Relaxed structures: ZrSiO4

Biaxial strain was applied to ZrSiO4 in the (100) plane. Positive strain is tensile. The atoms and the rest of the lattice relaxed, so that the only stress is the imposed one.

ZrSiO4 (I41/amd), +0.5% biaxial strain in the (100) plane, relaxed in r2SCAN (VASP):
{"group": "Imma", "cell": {"a": 6.606, "b": 6.657, "c": 6.026}, "sites": [["O", "8h", 0, 0.0662, 0.8041], ["O", "8i", 0.1841, 0.25, 0.4461], ["Si", "4e", 0, 0.25, 0.6258], ["Zr", "4e", 0, 0.25, 0.1254]]}

ZrSiO4 (I41/amd), +0.5% biaxial strain in the (100) plane, relaxed in PBEsol (VASP):
{"group": "Imma", "cell": {"a": 6.6, "b": 6.651, "c": 6.016}, "sites": [["O", "8h", 0, 0.0658, 0.8061], ["O", "8i", 0.1845, 0.25, 0.4441], ["Si", "4e", 0, 0.25, 0.6259], ["Zr", "4e", 0, 0.25, 0.1255]]}

ZrSiO4 (I41/amd), +1% biaxial strain in the (100) plane, relaxed in r2SCAN (VASP):
{"group": "Imma", "cell": {"a": 6.589, "b": 6.69, "c": 6.056}, "sites": [["O", "8h", 0, 0.0665, 0.804], ["O", "8i", 0.1842, 0.25, 0.4463], ["Si", "4e", 0, 0.25, 0.6266], ["Zr", "4e", 0, 0.25, 0.1258]]}

ZrSiO4 (I41/amd), +1% biaxial strain in the (100) plane, relaxed in PBEsol (VASP):
{"group": "Imma", "cell": {"a": 6.583, "b": 6.684, "c": 6.046}, "sites": [["O", "8h", 0, 0.0661, 0.8061], ["O", "8i", 0.1845, 0.25, 0.4444], ["Si", "4e", 0, 0.25, 0.6268], ["Zr", "4e", 0, 0.25, 0.1259]]}

ZrSiO4 (I41/amd), +1.5% biaxial strain in the (100) plane, relaxed in r2SCAN (VASP):
{"group": "Imma", "cell": {"a": 6.572, "b": 6.723, "c": 6.086}, "sites": [["O", "8h", 0, 0.0668, 0.8039], ["O", "8i", 0.1842, 0.25, 0.4465], ["Si", "4e", 0, 0.25, 0.6274], ["Zr", "4e", 0, 0.25, 0.1262]]}

ZrSiO4 (I41/amd), +1.5% biaxial strain in the (100) plane, relaxed in PBEsol (VASP):
{"group": "Imma", "cell": {"a": 6.566, "b": 6.717, "c": 6.076}, "sites": [["O", "8h", 0, 0.0664, 0.8061], ["O", "8i", 0.1845, 0.25, 0.4446], ["Si", "4e", 0, 0.25, 0.6276], ["Zr", "4e", 0, 0.25, 0.1263]]}

ZrSiO4 (I41/amd), +1.5% biaxial strain in the (100) plane, other dimensions held, relaxed in r2SCAN (VASP):
{"group": "Imma", "cell": {"a": 6.623, "b": 6.723, "c": 6.086}, "sites": [["O", "8h", 0, 0.0671, 0.8041], ["O", "8i", 0.1837, 0.25, 0.4462], ["Si", "4e", 0, 0.25, 0.6265], ["Zr", "4e", 0, 0.25, 0.1257]]}

ZrSiO4 (I41/amd), +1.5% biaxial strain in the (100) plane, other dimensions held, relaxed in PBEsol (VASP):
{"group": "Imma", "cell": {"a": 6.618, "b": 6.717, "c": 6.076}, "sites": [["O", "8h", 0, 0.0667, 0.8062], ["O", "8i", 0.184, 0.25, 0.4442], ["Si", "4e", 0, 0.25, 0.6266], ["Zr", "4e", 0, 0.25, 0.1258]]}
